Magnetic moments of TmNiGe2 (Immm)

The starting structure is Materials Project mp-1207716.

Method
VASP relaxed the atoms and the lattice in PBE, with PBE PAW potentials (Ni_pv, Ge_d, Tm_3), a 520 eV cutoff, Gaussian smearing of 0.1 eV and 6×6×6 k-points along the computed cell's own vectors. The spins are collinear and spin–orbit coupling is left out, so no moment has an orbital part. An atom's moment is the part within a sphere round it, so the atoms' moments needn't add up to the cell's.

Computing times, on virtual CPUs of a shared Intel Xeon server
Method | k-points | Work | Runs | Total CPU time
PBE (VASP) | 6×6×6 | 1 cell of 16 atoms, relaxed | 4 | 4.5 h
A total includes any relaxation, mostly from another method's geometry, and further runs for band edges, spin states, other properties or references, whose cells and meshes can differ.

The 4f electrons of Tm are frozen in the core, as in Tm³⁺, so no computed moment includes theirs. By Hund's rules the free ion has 7 μB, from spin and orbit together, and a crystal's field can lower that. The PBE formation energy is against the pure elements, each relaxed by the same method, and has no fitted corrections. In a test on known compounds, such values lay typically 0.05 eV per atom from measured enthalpies, and over 0.18 in one case of ten. It doesn't show whether the crystal is stable against other compounds.

Structure
The crystal is orthorhombic (Immm). Its 16-atom cell in POSCAR format:
TmNiGe2
1.0
-4.1395 0 0
0 8.4804 0
2.0698 -4.2402 -7.9291
Ni Ge Tm
4 8 4
Direct
0.6476 0.8988 0.2951
0.3524 0.1012 0.7049
0.6476 0.3963 0.2951
0.3524 0.6037 0.7049
0.4229 0.9229 0.8459
0.5771 0.0771 0.1541
0.804 0.1462 0.6079
0.196 0.8538 0.3921
0.804 0.4617 0.6079
0.196 0.5383 0.3921
0.5796 0.5796 0.1591
0.4204 0.4204 0.8409
0.7961 0.7961 0.5921
0.2039 0.2039 0.4079
0 0.2382 0
0 0.7618 0

Spin moments in μB, without the 4f electrons of Tm, in the same order of atoms:
PBE: 0.00 0.00 0.00 0.00 0.00 0.00 0.00 0.00 0.00 0.00 0.00 0.00 0.00 0.00 0.00 0.00

Results
Net spin moment of the 16-atom cell, without the 4f electrons of Tm: PBE gives 0.00 μB
Formation energy: PBE gives −0.678 eV/atom
Volume: PBE gives 17.40 Å³ per atom

In PBE the state given has no atom with a moment of 0.1 μB or more, and no gap or one of under 0.1 eV. Its spins started with sizes of 1.5 μB on Ni. The crystal was first relaxed from a start with parallel spins, and two other patterns of signs were then tried at that geometry. Both ended with much the same moments as the first. An order that wasn't tried may lie lower. The relaxation kept the symmetry of the atoms and their starting spins. Any distortions of under 0.02 Å were then averaged out.